Orthorhombic TiBi2Sb from first principles

This crystal was derived from HfBi3 (Cmcm) by replacing 33.3% of the Bi by Sb in an ordered pattern, then replacing Hf by Ti.

Method
Structure relaxed by r2SCAN in our DFT code. Relaxed separately: the hybrid HSE06 (our DFT code) and PBEsol (our DFT code).

Computing times, on virtual CPUs of a shared AMD EPYC server
Method | k-points | One run
r2SCAN (our DFT code) | 9×9×4 | 2.8 min on 1 CPU
PBEsol (our DFT code) | 9×9×4 | 94 s on 1 CPU
SCAN (VASP) | 9×9×4 | not given
HSE06 (our DFT code) | 7×7×3 | 1.8 min on 4 CPUs
One run is the wall time to compute the 8-atom cell from scratch, at fixed geometry with those k-points, plus any analysis of its bands, orbitals and charges, which differs between methods.

HSE06 tends to make a metal's bands too wide and its moments too large, so a GGA is often nearer to measurement. The density of states is a broadened average over interpolated bands, and can be 20% or more from the value at the Fermi level itself.

Structure
The crystal is orthorhombic (Cmc21). Its primitive cell in JSON:
{"lattice_angstrom": [[2.0038, -5.3288, 0.0], [2.0038, 5.3288, 0.0], [0.0, 0.0, 9.5201]], "species": ["Ti", "Ti", "Bi", "Bi", "Bi", "Bi", "Sb", "Sb"], "fractional": [[0.771, 0.229, 0.2476], [0.229, 0.771, 0.7476], [0.068, 0.932, 0.2513], [0.932, 0.068, 0.7513], [0.3711, 0.6289, 0.4687], [0.6289, 0.3711, 0.9687], [0.6507, 0.3493, 0.5324], [0.3493, 0.6507, 0.0324]]}

Stability
At 0 K, PBEsol finds no imaginary vibration at the zone centre.

Properties
Formation energy (eV/atom): r2SCAN gives −0.083, HSE06 gives −0.102, PBEsol gives −0.153
Volume per atom (Å³): r2SCAN gives 25.41, HSE06 gives 24.83, PBEsol gives 24.49
Bulk modulus (GPa): r2SCAN gives 66, HSE06 gives 70, PBEsol gives 73
Density of states at E_F (states/eV per atom): r2SCAN gives 0.50, HSE06 gives 0.45, PBEsol gives 0.56
Shear modulus (GPa): r2SCAN gives 35, HSE06 gives 40, PBEsol gives 39
Debye temperature from elasticity (K): r2SCAN gives 216, HSE06 gives 229, PBEsol gives 227

It has no band gap in r2SCAN, and the states at the Fermi level are mainly Ti d and Bi p. It has none in HSE06 either.